Relaxed structures: Na3H6TaO7

Biaxial strain was applied to Na3H6TaO7 in the (0001) plane. Positive strain is tensile. Indices refer to the conventional cell of the ordered crystal (R3). The atoms and the rest of the lattice relaxed, so that the only stress is the imposed one.

Na3H6TaO7 (R3), +0.8% biaxial strain in the (0001) plane, relaxed in PBE (Quantum ESPRESSO):
{"group": "R3", "cell": {"a": 8.82, "c": 7.912}, "sites": [["H", "9b", 0.0106, 0.674, 0.5939], ["H", "9b", 0.0361, 0.8254, 0.7143], ["Na", "9b", 0.0161, 0.2246, 0.4085], ["O", "3a", 0, 0, 0.2332], ["O", "9b", 0.0963, 0.2269, 0.9114], ["O", "9b", 0.1217, 0.6886, 0.2727], ["Ta", "3a", 0, 0, 0.9996]]}

Na3H6TaO7 (R3), +1.6% biaxial strain in the (0001) plane, relaxed in PBE (Quantum ESPRESSO):
{"group": "R3", "cell": {"a": 8.89, "c": 7.886}, "sites": [["H", "9b", 0.0113, 0.6753, 0.5939], ["H", "9b", 0.0354, 0.8249, 0.7147], ["Na", "9b", 0.015, 0.2231, 0.4075], ["O", "3a", 0, 0, 0.2341], ["O", "9b", 0.0969, 0.2257, 0.912], ["O", "9b", 0.1214, 0.6883, 0.2724], ["Ta", "3a", 0, 0, 0.9996]]}

Na3H6TaO7 (R3), +2.4% biaxial strain in the (0001) plane, relaxed in PBE (Quantum ESPRESSO):
{"group": "R3", "cell": {"a": 8.96, "c": 7.86}, "sites": [["H", "9b", 0.0119, 0.6765, 0.5938], ["H", "9b", 0.0348, 0.8244, 0.7151], ["Na", "9b", 0.0139, 0.2215, 0.4065], ["O", "3a", 0, 0, 0.2349], ["O", "9b", 0.0975, 0.2244, 0.9126], ["O", "9b", 0.1212, 0.688, 0.2722], ["Ta", "3a", 0, 0, 0.9996]]}

Na3H6TaO7 (R3), +2.4% biaxial strain in the (0001) plane, other dimensions held, relaxed in PBE (Quantum ESPRESSO):
{"group": "R3", "cell": {"a": 8.96, "c": 7.941}, "sites": [["H", "9b", 0.0131, 0.6777, 0.5942], ["H", "9b", 0.0343, 0.8247, 0.7147], ["Na", "9b", 0.0133, 0.2208, 0.4053], ["O", "3a", 0, 0, 0.2334], ["O", "9b", 0.099, 0.2244, 0.9136], ["O", "9b", 0.1215, 0.6875, 0.2726], ["Ta", "3a", 0, 0, 0.0001]]}
